Relaxed structures: Mn2CoGe

One point defect at a time was put into Mn2CoGe: Ge vacancy; Mn-on-Ge antisite. The perfect cell has 32 atoms. Its lattice was held, and the atoms relaxed.

Mn2CoGe (F-43m), spin-polarized, relaxed in PBEsol (GPAW) (doubtful):
{"group": "F-43m", "cell": {"a": 5.664}, "sites": [["Co", "4b", 0, 0, 0.5], ["Ge", "4c", 0.25, 0.25, 0.25], ["Mn", "4a", 0, 0, 0], ["Mn", "4d", 0.25, 0.25, 0.75]]}

A neutral Mn-on-Ge antisite in Mn2CoGe (F-43m), 32-atom cell, spin-polarized, relaxed in PBEsol (GPAW) (doubtful):
{"group": "F-43m", "cell": {"a": 11.328}, "sites": [["Co", "16e", 0.1245, 0.1245, 0.3755], ["Co", "16e", 0.1251, 0.1251, 0.8749], ["Ge", "4b", 0, 0, 0.5], ["Ge", "24g", 0.0013, 0.25, 0.25], ["Mn", "4a", 0, 0, 0], ["Mn", "4c", 0.25, 0.25, 0.25], ["Mn", "4d", 0.25, 0.25, 0.75], ["Mn", "16e", 0.1199, 0.1199, 0.1199], ["Mn", "16e", 0.1246, 0.1246, 0.6246], ["Mn", "24f", 0, 0, 0.2497]]}
